Relaxed structures: IrCo6

The amount of Fe in IrCo6 was varied, by putting it in place of one Ir atom in cells of 42 and 28 atoms. In each cell the atoms and the lattice relaxed.

IrCo6 (P-6m2), spin-polarized, relaxed in r2SCAN:
{"group": "P-6m2", "cell": {"a": 2.561, "c": 28.229}, "sites": [["Co", "1a", 0, 0, 0], ["Co", "1d", "1/3", "2/3", 0.5], ["Co", "2g", 0, 0, 0.1397], ["Co", "2g", 0, 0, 0.4301], ["Co", "2h", "1/3", "2/3", 0.0694], ["Co", "2h", "1/3", "2/3", 0.2085], ["Co", "2h", "1/3", "2/3", 0.3611], ["Ir", "2g", 0, 0, 0.2849]]}

Fe substituting for Ir in IrCo6 (P-6m2), 16.7% Fe, spin-polarized, relaxed in PBEsol:
{"group": "P31m", "cell": {"a": 4.37, "c": 27.957}, "sites": [["Co", "1a", 0, 0, 0.0007], ["Co", "1a", 0, 0, 0.1408], ["Co", "1a", 0, 0, 0.4289], ["Co", "1a", 0, 0, 0.5691], ["Co", "1a", 0, 0, 0.8607], ["Co", "2b", "1/3", "2/3", 0.0007], ["Co", "2b", "1/3", "2/3", 0.1405], ["Co", "2b", "1/3", "2/3", 0.4292], ["Co", "2b", "1/3", "2/3", 0.5691], ["Co", "2b", "1/3", "2/3", 0.8607], ["Co", "3c", 0, 0.3306, 0.2102], ["Co", "3c", 0, 0.3307, 0.3594], ["Co", "3c", 0, 0.3333, 0.6383], ["Co", "3c", 0, 0.3333, 0.931], ["Co", "3c", 0, 0.3333, 0.7915], ["Co", "3c", 0, 0.3334, 0.0707], ["Co", "3c", 0, 0.3334, 0.4989], ["Fe", "1a", 0, 0, 0.2849], ["Ir", "1a", 0, 0, 0.715], ["Ir", "2b", "1/3", "2/3", 0.2848], ["Ir", "2b", "1/3", "2/3", 0.7149]]}

Fe substituting for Ir in IrCo6 (P-6m2), 16.7% Fe, spin-polarized, relaxed in r2SCAN:
{"group": "P31m", "cell": {"a": 4.403, "c": 28.351}, "sites": [["Co", "1a", 0, 0, 0.1405], ["Co", "1a", 0, 0, 0.4292], ["Co", "1a", 0, 0, 0.5704], ["Co", "1a", 0, 0, 0.8606], ["Co", "1a", 0, 0, 0.9994], ["Co", "2b", "1/3", "2/3", 0.0005], ["Co", "2b", "1/3", "2/3", 0.1399], ["Co", "2b", "1/3", "2/3", 0.43], ["Co", "2b", "1/3", "2/3", 0.5695], ["Co", "2b", "1/3", "2/3", 0.86], ["Co", "3c", 0, 0.3323, 0.0698], ["Co", "3c", 0, 0.3324, 0.4995], ["Co", "3c", 0, 0.3326, 0.2089], ["Co", "3c", 0, 0.3326, 0.7917], ["Co", "3c", 0, 0.333, 0.3607], ["Co", "3c", 0, 0.3342, 0.6385], ["Co", "3c", 0, 0.3342, 0.931], ["Fe", "1a", 0, 0, 0.285], ["Ir", "1a", 0, 0, 0.7146], ["Ir", "2b", "1/3", "2/3", 0.2848], ["Ir", "2b", "1/3", "2/3", 0.7152]]}

Fe substituting for Ir in IrCo6 (P-6m2), 25% Fe, spin-polarized, relaxed in PBEsol:
28
Lattice="2.5236 0 0 -1.2618 2.1855 0 0 0 55.8972" pbc="T T T"
Co 0 0 0.068
Co 0 1.457 2.025
Co 0 0 3.982
Co 0 1.457 5.928
Fe 0 0 7.961
Co 0 1.457 9.993
Co 0 0 11.94
Co 0 1.457 13.895
Co 0 0 15.858
Co 0 1.457 17.797
Ir 0 0 19.933
Co 0 1.457 22.067
Co 0 0 24.007
Co 0 1.457 25.968
Co 0 0 27.922
Co 0 1.457 29.875
Co 0 0 31.837
Co 0 1.457 33.776
Ir 0 0 35.911
Co 0 1.457 38.044
Co 0 0 39.985
Co 0 1.457 41.943
Co 0 0 43.901
Co 0 1.457 45.842
Ir 0 0 47.977
Co 0 1.457 50.111
Co 0 0 52.05
Co 0 1.457 54.015

Fe substituting for Ir in IrCo6 (P-6m2), 25% Fe, spin-polarized, relaxed in r2SCAN:
28
Lattice="2.5435 0 0 -1.2718 2.2028 0 0 0 56.6694" pbc="T T T"
Co 0 0 0.038
Co 0 1.469 1.975
Co 0 0 4.024
Co 0 1.469 5.956
Fe 0 0 8.071
Co 0 1.469 10.187
Co 0 0 12.122
Co 0 1.469 14.165
Co 0 0 16.114
Co 0 1.469 18.097
Ir 0 0 20.247
Co 0 1.469 22.418
Co 0 0 24.366
Co 0 1.469 26.362
Co 0 0 28.33
Co 0 1.469 30.296
Co 0 0 32.292
Co 0 1.469 34.239
Ir 0 0 36.406
Co 0 1.469 38.567
Co 0 0 40.523
Co 0 1.469 42.506
Co 0 0 44.487
Co 0 1.469 46.445
Ir 0 0 48.609
Co 0 1.469 50.766
Co 0 0 52.733
Co 0 1.469 54.697
